Relaxed structures: Hf2TaRu

In Hf2TaRu, one Hf atom in 16 was replaced by Sc or Zr. All runs used one cell of 32 atoms, in which the atoms and the lattice relaxed.

Sc substituting for Hf in Hf2TaRu (P4/mmm), 1 in 16, relaxed in r2SCAN:
{"group": "I4mm", "cell": {"a": 9.1, "c": 14.253}, "sites": [["Hf", "2a", 0, 0, 0.3693], ["Hf", "2a", 0, 0, 0.6298], ["Hf", "2a", 0, 0, 0.8534], ["Hf", "4b", 0, 0.5, 0.1357], ["Hf", "4b", 0, 0.5, 0.3635], ["Hf", "8c", 0.2484, 0.2484, 0.1366], ["Hf", "8c", 0.249, 0.249, 0.8635], ["Ru", "8d", 0, 0.2502, 0.747], ["Ru", "8d", 0, 0.2524, 0.2535], ["Sc", "2a", 0, 0, 0.1489], ["Ta", "8d", 0, 0.2353, 0.9995], ["Ta", "8d", 0, 0.2568, 0.5]]}

Sc substituting for Hf in Hf2TaRu (P4/mmm), 1 in 16, relaxed in PBEsol:
{"group": "I4mm", "cell": {"a": 9.052, "c": 14.008}, "sites": [["Hf", "2a", 0, 0, 0.3682], ["Hf", "2a", 0, 0, 0.6306], ["Hf", "2a", 0, 0, 0.8576], ["Hf", "4b", 0, 0.5, 0.1348], ["Hf", "4b", 0, 0.5, 0.3645], ["Hf", "8c", 0.2488, 0.2488, 0.1355], ["Hf", "8c", 0.2495, 0.2495, 0.8645], ["Ru", "8d", 0, 0.25, 0.7478], ["Ru", "8d", 0, 0.2521, 0.2527], ["Sc", "2a", 0, 0, 0.1446], ["Ta", "8d", 0, 0.2411, 0.9996], ["Ta", "8d", 0, 0.255, 0.5]]}

Zr substituting for Hf in Hf2TaRu (P4/mmm), 1 in 16, relaxed in r2SCAN:
{"group": "I4mm", "cell": {"a": 9.118, "c": 14.22}, "sites": [["Hf", "2a", 0, 0, 0.3577], ["Hf", "2a", 0, 0, 0.6426], ["Hf", "2a", 0, 0, 0.8697], ["Hf", "4b", 0, 0.5, 0.1371], ["Hf", "4b", 0, 0.5, 0.3629], ["Hf", "8c", 0.2488, 0.2488, 0.6364], ["Hf", "8c", 0.2492, 0.2492, 0.3637], ["Ru", "8d", 0, 0.2497, 0.752], ["Ru", "8d", 0, 0.2504, 0.2483], ["Ta", "8d", 0, 0.2417, 0.5001], ["Ta", "8d", 0, 0.2604, 0.9997], ["Zr", "2a", 0, 0, 0.1289]]}

Zr substituting for Hf in Hf2TaRu (P4/mmm), 1 in 16, relaxed in PBEsol:
{"group": "I4mm", "cell": {"a": 9.071, "c": 13.968}, "sites": [["Hf", "2a", 0, 0, 0.3631], ["Hf", "2a", 0, 0, 0.6373], ["Hf", "2a", 0, 0, 0.8669], ["Hf", "4b", 0, 0.5, 0.1356], ["Hf", "4b", 0, 0.5, 0.3645], ["Hf", "8c", 0.2493, 0.2493, 0.6355], ["Hf", "8c", 0.2497, 0.2497, 0.3647], ["Ru", "8d", 0, 0.2498, 0.7507], ["Ru", "8d", 0, 0.2503, 0.2495], ["Ta", "8d", 0, 0.2477, 0.5001], ["Ta", "8d", 0, 0.2538, 0.9997], ["Zr", "2a", 0, 0, 0.132]]}
